Computed properties of YGa4N5 (C2/m)

YGa4N5 was derived from YSc4N5 (C2/m; itself made from ScN by substitution) by replacing Sc by Ga.

Method
r2SCAN: meta-GGA DFT, gave the structure
r2SCANh: hybrid DFT, at the r2SCAN geometry
PBEsol: plane-wave DFT, relaxed for itself

Computing times, on virtual CPUs of a shared Intel Xeon (Granite Rapids) server
Method | k-points | One run
r2SCAN | 8×8×8 | 3.1 min on 2 CPUs
PBEsol | 8×8×8 | 2.7 min on 1 CPU
r2SCAN+D3(BJ) | 8×8×8 | 3.4 min on 1 CPU
r2SCANh | 5×5×5 | 1.8 min on 8 CPUs
One run is the wall time to compute the 10-atom cell from scratch, at fixed geometry with those k-points, plus any analysis of its bands, orbitals and charges, which differs between methods.

A machine-learned potential finds that this structure, once disturbed, distorts and gains at least 285 meV per atom.

Properties
Property | Method and value
Band gap (eV) | r2SCAN gives 1.95, r2SCANh gives 2.60, PBEsol gives 1.50
Formation energy (eV/atom) | r2SCAN gives −0.478, PBEsol gives −0.450
Volume per atom (Å³) | r2SCAN gives 10.56, PBEsol gives 10.48
Bulk modulus (GPa) | PBEsol gives 188
Harmonic-mean electron mass (m_e) | r2SCAN gives 0.168, PBEsol gives 0.152
Long-wavelength refractive index | PBEsol gives 3.04

In r2SCAN the gap is indirect; the valence edge is mainly N p; the conduction edge is mainly N s and Ga s.

Stability
At 0 K, r2SCAN finds it unstable, with imaginary vibration at the zone centre (down to 135i cm⁻¹).

Structure
The crystal is monoclinic (C2/m). Its primitive cell in POSCAR format:
YGa4N5
1.0
0 -3.1026 0
-5.101 1.5513 -0.0001
-1.3915 1.5513 -6.6741
N Ga Y
5 4 1
Direct
0.2875 0.8919 0.683
0.8978 0.67 0.1255
0.5 0.5 0.5
0.1022 0.33 0.8745
0.7125 0.1081 0.317
0.3157 0.4117 0.2197
0.896 0.202 0.5901
0.104 0.798 0.4099
0.6843 0.5883 0.7803
0.5 0 0

Y has 6 N at 2.32 to 2.34 Å; Ga has 6 N at 2.02 to 2.47 Å.